Relaxed structures: MgZn2O3

In MgZn2O3, one Zn atom in 8 (site 2 of 2) was replaced by Al, Cu or In. All runs used one cell of 24 atoms, in which the atoms and the lattice relaxed.

Al substituting for Zn (site 2 of 2) in MgZn2O3 (R3), 1 in 8, relaxed in r2SCAN (VASP):
24
Lattice="-5.6366 0 0 2.8183 -4.8815 0 0 3.2543 10.3385" pbc="T T T"
Zn -2.818 -1.627 0.002
Mg 0 -3.254 0.065
O 1.889 -3.277 0.61
O -0.925 -1.607 0.61
O -3.782 0.003 0.61
Zn 1.882 -3.236 2.582
Zn -0.957 -1.634 2.582
Zn -3.743 -0.012 2.582
O 0 -3.254 3.239
O -2.818 -1.627 3.267
O 0 0 3.36
Al 0 0 5.145
Mg -2.818 -1.627 5.22
Mg -2.818 1.627 5.197
O -0.855 -1.485 5.693
O -3.923 0.002 5.693
O -0.858 1.483 5.693
Zn -0.92 -1.596 7.779
Zn -3.794 0.001 7.779
Zn -0.922 1.595 7.779
O -2.818 -1.627 8.298
O -2.818 1.627 8.287
O 0 0 8.428
Mg -2.818 -1.627 10.307

Al substituting for Zn (site 2 of 2) in MgZn2O3 (R3), 1 in 8, relaxed in PBEsol (VASP):
24
Lattice="-5.6435 0 0 2.8217 -4.8874 0 0 3.2583 10.3227" pbc="T T T"
Mg 0 -3.258 0.074
O 1.897 -3.275 0.609
O -0.934 -1.607 0.609
O -3.784 -0.005 0.609
Zn 1.887 -3.234 2.579
Zn -0.964 -1.636 2.579
Zn -3.744 -0.017 2.579
O 0 -3.258 3.219
O -2.822 -1.629 3.265
O 0 0 3.343
Al 0 0 5.139
Mg -2.822 -1.629 5.225
Mg -2.822 1.629 5.186
O -0.855 -1.491 5.691
O -3.925 0.005 5.691
O -0.863 1.486 5.691
Zn -0.919 -1.598 7.769
Zn -3.8 0.003 7.769
Zn -0.925 1.595 7.769
O -2.822 -1.629 8.273
O -2.822 1.629 8.273
O 0 0 8.412
Mg -2.822 -1.629 10.291
Zn -2.822 1.629 10.32

Cu substituting for Zn (site 2 of 2) in MgZn2O3 (R3), 1 in 8, spin-polarized, relaxed in r2SCAN (VASP):
24
Lattice="-5.6409 0 0 2.8204 -4.8851 0 0 3.2568 10.2992" pbc="T T T"
Mg 0 -3.257 0.037
Zn -2.82 -1.628 0.016
Mg 0 0 0.001
O 1.882 -3.272 0.608
O -0.928 -1.62 0.608
O -3.774 0.006 0.608
Zn 1.88 -3.242 2.585
Zn -0.953 -1.636 2.585
Zn -3.747 -0.008 2.585
O 0 -3.257 3.185
O -2.82 -1.628 3.205
O 0 0 3.223
Cu 0 0 5.13
Mg -2.82 -1.628 5.181
Mg -2.82 1.628 5.167
O -0.954 -1.657 5.737
O -3.729 0.002 5.737
O -0.958 1.654 5.737
Zn -0.935 -1.615 7.708
Zn -3.774 -0.002 7.708
Zn -0.932 1.618 7.708
O -2.82 -1.628 8.335
O -2.82 1.628 8.327
O 0 0 8.368

Cu substituting for Zn (site 2 of 2) in MgZn2O3 (R3), 1 in 8, spin-polarized, relaxed in PBEsol (VASP):
24
Lattice="-5.6356 0 0 2.8178 -4.8806 0 0 3.2537 10.324" pbc="T T T"
Mg 0 -3.254 0.045
Zn -2.818 -1.627 0.013
O 1.885 -3.263 0.612
O -0.935 -1.617 0.612
O -3.768 -0.001 0.612
Zn 1.884 -3.24 2.588
Zn -0.954 -1.629 2.588
Zn -3.748 -0.012 2.588
O 0 -3.254 3.184
O -2.818 -1.627 3.216
O 0 0 3.217
Mg -2.818 -1.627 5.194
Cu 0 0 5.162
Mg -2.818 1.627 5.169
O -0.945 -1.645 5.758
O -3.739 0.004 5.758
O -0.952 1.64 5.758
Zn -0.93 -1.609 7.724
Zn -3.777 -0.001 7.724
Zn -0.928 1.61 7.724
O -2.818 -1.627 8.345
O -2.818 1.627 8.346
O 0 0 8.395
Mg 0 3.254 10.323

In substituting for Zn (site 2 of 2) in MgZn2O3 (R3), 1 in 8, relaxed in r2SCAN (VASP):
24
Lattice="-5.7046 0 0 2.8523 -4.9403 0 0 3.2935 10.45" pbc="T T T"
Zn -2.852 -1.647 0.024
Mg 0 0 0.063
O 1.881 -3.294 0.579
O -0.94 -1.665 0.579
O -3.793 0.018 0.579
Zn 1.874 -3.245 2.557
Zn -0.98 -1.695 2.557
Zn -3.747 -0.001 2.557
O 0 0 3.091
O -2.852 -1.647 3.249
O 0 -3.294 3.254
Mg -2.852 -1.647 5.225
In 0 0 5.224
Mg -2.852 1.647 5.234
O -1.006 -1.737 5.879
O -3.698 -0.003 5.879
O -1.001 1.739 5.879
Zn -0.97 -1.661 7.911
Zn -3.781 -0.01 7.911
Zn -0.953 1.671 7.911
O 0 0 8.437
O -2.852 -1.647 8.525
O -2.852 1.647 8.471
Mg 0 0 10.431

In substituting for Zn (site 2 of 2) in MgZn2O3 (R3), 1 in 8, relaxed in PBEsol (VASP):
24
Lattice="-5.7055 0 0 2.8527 -4.9411 0 0 3.2941 10.4518" pbc="T T T"
Zn -2.853 -1.647 0.02
Mg 0 0 0.065
O 1.885 -3.288 0.583
O -0.948 -1.664 0.583
O -3.791 0.011 0.583
Zn 1.876 -3.242 2.559
Zn -0.983 -1.695 2.559
Zn -3.746 -0.003 2.559
O 0 0 3.091
O 0 -3.294 3.247
O -2.853 -1.647 3.249
Mg -2.853 -1.647 5.23
In 0 0 5.221
Mg -2.853 1.647 5.233
O -1 -1.729 5.884
O -3.708 -0.002 5.884
O -0.997 1.731 5.884
Zn -0.969 -1.659 7.912
Zn -3.784 -0.01 7.912
Zn -0.952 1.669 7.912
O 0 0 8.434
O -2.853 -1.647 8.519
O -2.853 1.647 8.467
Mg 0 0 10.436
